Relaxed structures: Ge2SnC2

In Ge2SnC2, every Ge atom was replaced by Cu, Zn or Pb. Each began in the structure of Ge2SnC2, and the atoms and the lattice relaxed within its symmetry.

Ge2SnC2 (Imm2), unstable to distortion according to a learned potential, relaxed in r2SCAN+rVV10 (VASP):
{"group": "Imm2", "cell": {"a": 3.044, "b": 3.429, "c": 31.413}, "sites": [["C", "2a", 0, 0, 0.2186], ["C", "2a", 0, 0, 0.7925], ["C", "2a", 0, 0, 0.975], ["C", "2b", 0, 0.5, 0.6919], ["Ge", "2a", 0, 0, 0.3864], ["Ge", "2b", 0, 0.5, 0.2532], ["Ge", "2b", 0, 0.5, 0.4401], ["Ge", "2b", 0, 0.5, 0.8257], ["Sn", "2a", 0, 0, 0.6441], ["Sn", "2b", 0, 0.5, 0.0224]]}

Ge2SnC2 (Imm2), unstable to distortion according to a learned potential, relaxed in rev-vdW-DF2 (VASP):
{"group": "Imm2", "cell": {"a": 3.056, "b": 3.422, "c": 31.947}, "sites": [["C", "2a", 0, 0, 0.2177], ["C", "2a", 0, 0, 0.7914], ["C", "2a", 0, 0, 0.9762], ["C", "2b", 0, 0.5, 0.6921], ["Ge", "2a", 0, 0, 0.386], ["Ge", "2b", 0, 0.5, 0.2526], ["Ge", "2b", 0, 0.5, 0.4418], ["Ge", "2b", 0, 0.5, 0.8247], ["Sn", "2a", 0, 0, 0.6437], ["Sn", "2b", 0, 0.5, 0.0238]]}

Cu2SnC2 (Imm2), unstable to distortion according to a learned potential, relaxed in rev-vdW-DF2 (VASP):
{"group": "Imm2", "cell": {"a": 2.688, "b": 3.387, "c": 31.822}, "sites": [["C", "2a", 0, 0, 0.2089], ["C", "2a", 0, 0, 0.7959], ["C", "2a", 0, 0, 0.9867], ["C", "2b", 0, 0.5, 0.6917], ["Cu", "2a", 0, 0, 0.3874], ["Cu", "2b", 0, 0.5, 0.2521], ["Cu", "2b", 0, 0.5, 0.4436], ["Cu", "2b", 0, 0.5, 0.8222], ["Sn", "2a", 0, 0, 0.6322], ["Sn", "2b", 0, 0.5, 0.0292]]}

Zn2SnC2 (Imm2), unstable to distortion according to a learned potential, relaxed in rev-vdW-DF2 (VASP):
{"group": "Imm2", "cell": {"a": 2.74, "b": 3.523, "c": 32.622}, "sites": [["C", "2a", 0, 0, 0.6873], ["C", "2b", 0, 0.5, 0.2055], ["C", "2b", 0, 0.5, 0.7953], ["C", "2b", 0, 0.5, 0.9932], ["Sn", "2a", 0, 0, 0.0326], ["Sn", "2b", 0, 0.5, 0.634], ["Zn", "2a", 0, 0, 0.2479], ["Zn", "2a", 0, 0, 0.4472], ["Zn", "2a", 0, 0, 0.8182], ["Zn", "2b", 0, 0.5, 0.3889]]}

Pb2SnC2 (Imm2), unstable to distortion according to a learned potential, relaxed in rev-vdW-DF2 (VASP):
{"group": "Imm2", "cell": {"a": 3.045, "b": 3.584, "c": 39.443}, "sites": [["C", "2a", 0, 0, 0.6746], ["C", "2b", 0, 0.5, 0.0145], ["C", "2b", 0, 0.5, 0.192], ["C", "2b", 0, 0.5, 0.7763], ["Pb", "2a", 0, 0, 0.2339], ["Pb", "2a", 0, 0, 0.4691], ["Pb", "2a", 0, 0, 0.8137], ["Pb", "2b", 0, 0.5, 0.3939], ["Sn", "2a", 0, 0, 0.047], ["Sn", "2b", 0, 0.5, 0.6351]]}
